Relaxed structures: Mn2CoPdNi4

In Mn2CoPdNi4, one Co atom in 4 was replaced by Fe or Ru. All runs used one cell of 32 atoms, in which the atoms and the lattice relaxed.

Mn2CoPdNi4 (Pmmm), spin-polarized, relaxed in PBEsol:
{"group": "Pmmm", "cell": {"a": 3.57, "b": 3.586, "c": 7.075}, "sites": [["Co", "1b", 0.5, 0, 0], ["Mn", "2q", 0, 0, 0.2375], ["Ni", "1e", 0, 0.5, 0], ["Ni", "1g", 0, 0.5, 0.5], ["Ni", "2t", 0.5, 0.5, 0.2405], ["Pd", "1d", 0.5, 0, 0.5]]}

Mn2CoPdNi4 (Pmmm), spin-polarized, relaxed in r2SCAN (doubtful):
{"group": "Pmmm", "cell": {"a": 3.53, "b": 3.686, "c": 7.341}, "sites": [["Co", "1e", 0, 0.5, 0], ["Mn", "2q", 0, 0, 0.2457], ["Ni", "1b", 0.5, 0, 0], ["Ni", "1d", 0.5, 0, 0.5], ["Ni", "2t", 0.5, 0.5, 0.2401], ["Pd", "1g", 0, 0.5, 0.5]]}

Fe substituting for Co in Mn2CoPdNi4 (Pmmm), 1 in 4, spin-polarized, relaxed in PBEsol:
{"group": "Fmmm", "cell": {"a": 7.154, "b": 14.19, "c": 14.309}, "sites": [["Co", "4b", 0, 0, 0.5], ["Co", "8i", 0, 0, 0.2493], ["Fe", "4a", 0, 0, 0], ["Mn", "16m", 0, 0.1186, 0.3751], ["Mn", "16m", 0, 0.12, 0.126], ["Ni", "16j", 0.25, 0.25, 0.125], ["Ni", "16k", 0.25, 0.1203, 0.25], ["Ni", "16n", 0.2491, 0, 0.1254], ["Ni", "16o", 0.249, 0.1205, 0], ["Pd", "8c", 0, 0.25, 0.25], ["Pd", "8h", 0, 0.2499, 0]]}

Ru substituting for Co in Mn2CoPdNi4 (Pmmm), 1 in 4, spin-polarized, relaxed in PBEsol:
{"group": "Fmmm", "cell": {"a": 7.204, "b": 14.197, "c": 14.282}, "sites": [["Co", "4a", 0, 0, 0], ["Co", "8i", 0, 0, 0.2499], ["Mn", "16m", 0, 0.1191, 0.1252], ["Mn", "16m", 0, 0.1197, 0.3739], ["Ni", "16j", 0.25, 0.25, 0.1252], ["Ni", "16k", 0.25, 0.1205, 0.25], ["Ni", "16n", 0.2483, 0, 0.1258], ["Ni", "16o", 0.2467, 0.1216, 0], ["Pd", "8c", 0, 0.25, 0.25], ["Pd", "8h", 0, 0.2495, 0.5], ["Ru", "4b", 0, 0, 0.5]]}

Ru substituting for Co in Mn2CoPdNi4 (Pmmm), 1 in 4, spin-polarized, relaxed in r2SCAN (doubtful):
{"group": "Fmmm", "cell": {"a": 7.134, "b": 14.652, "c": 14.701}, "sites": [["Co", "4b", 0, 0, 0.5], ["Co", "8i", 0, 0, 0.2492], ["Mn", "16m", 0, 0.1222, 0.125], ["Mn", "16m", 0, 0.1233, 0.3746], ["Ni", "16j", 0.25, 0.25, 0.1251], ["Ni", "16k", 0.25, 0.1205, 0.25], ["Ni", "16n", 0.2464, 0, 0.3739], ["Ni", "16o", 0.2446, 0.1214, 0.5], ["Pd", "8c", 0, 0.25, 0.25], ["Pd", "8h", 0, 0.2486, 0], ["Ru", "4a", 0, 0, 0]]}
